Relaxed structures: Hf2NbN3

In Hf2NbN3, one Nb atom in 4 was replaced by Sb, Ta or W. All runs used one cell of 24 atoms, in which the atoms and the lattice relaxed.

Hf2NbN3 (P-3m1), relaxed in PBE (VASP):
{"group": "P-3m1", "cell": {"a": 3.18, "c": 7.794}, "sites": [["Hf", "2d", "1/3", "2/3", 0.3282], ["N", "1b", 0, 0, 0.5], ["N", "2d", "1/3", "2/3", 0.8321], ["Nb", "1a", 0, 0, 0]]}

Sb substituting for Nb in Hf2NbN3 (P-3m1), 1 in 4, relaxed in PBE (VASP):
{"group": "P-3m1", "cell": {"a": 6.433, "c": 7.849}, "sites": [["Hf", "2d", "1/3", "2/3", 0.3294], ["Hf", "6i", 0.1697, 0.3394, 0.6676], ["N", "1b", 0, 0, 0.5], ["N", "2d", "1/3", "2/3", 0.8319], ["N", "3f", 0, 0.5, 0.5], ["N", "6i", 0.1666, 0.3332, 0.1756], ["Nb", "3e", 0, 0.5, 0], ["Sb", "1a", 0, 0, 0]]}

Ta substituting for Nb in Hf2NbN3 (P-3m1), 1 in 4, relaxed in PBE (VASP):
{"group": "P-3m1", "cell": {"a": 6.358, "c": 7.791}, "sites": [["Hf", "2d", "1/3", "2/3", 0.3237], ["Hf", "6i", 0.1676, 0.3352, 0.6698], ["N", "1b", 0, 0, 0.5], ["N", "2d", "1/3", "2/3", 0.8318], ["N", "3f", 0, 0.5, 0.5], ["N", "6i", 0.1632, 0.3265, 0.1661], ["Nb", "3e", 0, 0.5, 0], ["Ta", "1a", 0, 0, 0]]}

W substituting for Nb in Hf2NbN3 (P-3m1), 1 in 4, relaxed in PBE (VASP):
{"group": "P-3m1", "cell": {"a": 6.358, "c": 7.757}, "sites": [["Hf", "2d", "1/3", "2/3", 0.3305], ["Hf", "6i", 0.1667, 0.3335, 0.6731], ["N", "1b", 0, 0, 0.5], ["N", "2d", "1/3", "2/3", 0.8324], ["N", "3f", 0, 0.5, 0.5], ["N", "6i", 0.1661, 0.3322, 0.1659], ["Nb", "3e", 0, 0.5, 0], ["W", "1a", 0, 0, 0]]}
